CaAl2Te4 (Cccm)

This crystal was derived from CaIn2Te4 (Cccm) by replacing In by Al.

Our DFT code relaxed the cell in r2SCAN, with our DFT code's soft PAW datasets, plane waves to 500 eV, Gaussian smearing of 0.1 eV. That geometry also served for the hybrid HSE06 (our DFT code).

Computing times, on virtual CPUs of a shared AMD EPYC server
Method | k-points | One run
r2SCAN (our DFT code) | 5×5×3 | 1.9 min on 1 CPU
LAK (VASP) | 5×5×3 | not given
TASK (VASP) | 5×5×3 | not given
HSE06 (our DFT code) | 3×3×2 | 55 s on 2 CPUs
HSE03+SOC (our DFT code) | 3×3×2 | 2.4 min on 8 CPUs
One run is the wall time to compute the 14-atom cell from scratch, at fixed geometry with those k-points, plus any analysis of its bands, orbitals and charges, which differs between methods.

Spin-orbit coupling is left out of the properties listed below, though the crystal holds Te. For the thermal conductivity, force constants were fitted to randomly displaced supercells, with k-meshes of their own, for the phonons' Boltzmann equation with three-phonon, four-phonon and isotope scattering. The crystal is perfect, ordered and at its 0 K volume, and conduction and scattering by electrons are left out. With r2SCAN or PBEsol, half of about 90 measured crystals came within a fifth and nine in ten within a factor of 2, not counting the softest and most anharmonic, for which no value is given. Heat that tunnels between modes is added, by Wigner's formula. A learned potential lacks long-range dipole forces, and is typically 10 to 25% from DFT.

data_CaAl2Te4
_symmetry_space_group_name_H-M 'Cccm'
_symmetry_Int_Tables_number 66
_cell_length_a 6.756
_cell_length_b 11.554
_cell_length_c 11.555
_cell_angle_alpha 90
_cell_angle_beta 90
_cell_angle_gamma 90
loop_
_atom_site_label
_atom_site_fract_x
_atom_site_fract_y
_atom_site_fract_z
Ca1 0 0 0.25
Al1 0.0015 0.7403 0
Te1 0.25 0.25 0.3249
Te2 0.2334 0.0759 0

At 0 K, r2SCAN finds no imaginary vibration at the zone centre.

Property | r2SCAN | HSE06
Band gap (eV) | 1.81 | 2.12
Formation energy (eV/atom) | −0.936 | n/a
Volume per atom (Å³) | 32.21 | n/a
Mean lattice thermal conductivity at 300 K (W/(m K)) | 1.163 | n/a

In r2SCAN the gap is indirect; the valence edge is mainly Te p; the conduction edge is mainly Al s and Te p. TASK in the program VASP disagrees on the band gap, giving 2.77 eV. Local-orbital LDA in the program CP2K disagrees on the band gap, giving 1.27 eV.